Gd5Ni6Ga11 (Cmmm)

The starting structure is that of Nd5Ni6In11 (Cmmm), with Nd replaced by Gd, and In replaced by Ga.

Method
VASP relaxed the atoms and the lattice in PBE+U, with PBE PAW potentials (Ni_pv, Ga_d, Gd), a 520 eV cutoff, Gaussian smearing of 0.1 eV, U = 6 eV on Gd f and 3×3×7 k-points along the computed cell's own vectors. The spins are collinear and spin–orbit coupling is left out, so no moment has an orbital part. An atom's moment is the part within a sphere round it, so the atoms' moments needn't add up to the cell's. In a test, a search of spin orders like the one below ended with antiparallel spins for three in four known antiferromagnets, and with parallel ones for seven in eight ferromagnets.

Computing times, on virtual CPUs of a shared Intel Xeon server
Method | k-points | Work | Runs | Total CPU time
PBE+U (VASP) | 3×3×7 | 1 cell of 22 atoms, relaxed | 4 | 35 h
A total includes any relaxation, mostly from another method's geometry, and further runs for band edges, spin states, other properties or references, whose cells and meshes can differ.

The PBE+U formation energy is against the pure elements, each relaxed by the same method, and has no fitted corrections. In a test on known compounds, such values lay typically 0.05 eV per atom from measured enthalpies, and over 0.18 in one case of ten. It doesn't show whether the crystal is stable against other compounds.

Structure
The crystal is orthorhombic (Cmmm). Its 22-atom cell in extended XYZ format, in Å:
22
Lattice="6.8748 -6.7496 0 6.8748 6.7496 0 0 0 4.1328" pbc="T T T"
Ni 1.271 0 2.066
Ni 12.479 0 2.066
Ni 8.76 -1.217 0
Ni 4.99 1.217 0
Ni 4.99 -1.217 0
Ni 8.76 1.217 0
Ga 4.743 2.57 2.066
Ga 6.875 4.514 2.066
Ga 3.783 0 2.066
Ga 4.743 -2.57 2.066
Ga 9.966 0 2.066
Ga 6.875 2.701 0
Ga 6.875 -2.701 0
Ga 9.007 2.57 2.066
Ga 9.007 -2.57 2.066
Ga 6.875 -4.514 2.066
Ga 0 0 0
Gd 11.425 -1.917 0
Gd 2.324 1.917 0
Gd 11.425 1.917 0
Gd 6.875 0 2.066
Gd 2.324 -1.917 0

Spin moments in μB, in the same order of atoms:
PBE+U: −0.01 −0.01 −0.04 −0.04 −0.04 −0.04 −0.01 −0.02 −0.02 −0.01 −0.02 −0.01 −0.01 −0.01 −0.01 −0.02 0.00 6.91 6.91 6.91 6.92 6.91

Results
Net spin moment of the 22-atom cell: PBE+U gives 35.84 μB
Formation energy: PBE+U gives −0.585 eV/atom
Volume: PBE+U gives 17.43 Å³ per atom

In PBE+U the state given has parallel spins, and no gap or one of under 0.1 eV. Its spins started with sizes of 1.5 μB on Ni and 7 μB on Gd. The crystal was first relaxed from a start with the spin of Gd opposed to those of the 3d metals, and two other patterns of signs were then tried at that geometry. The first state is the one given. The nearest other had antiparallel spins that don't cancel, with a net moment of 7.24 μB for this cell, and lay within 1 meV per atom of Gd of it, above or below. So small a difference leaves the true order open. The relaxation kept the symmetry of the atoms and their starting spins. Any distortions of under 0.02 Å were then averaged out.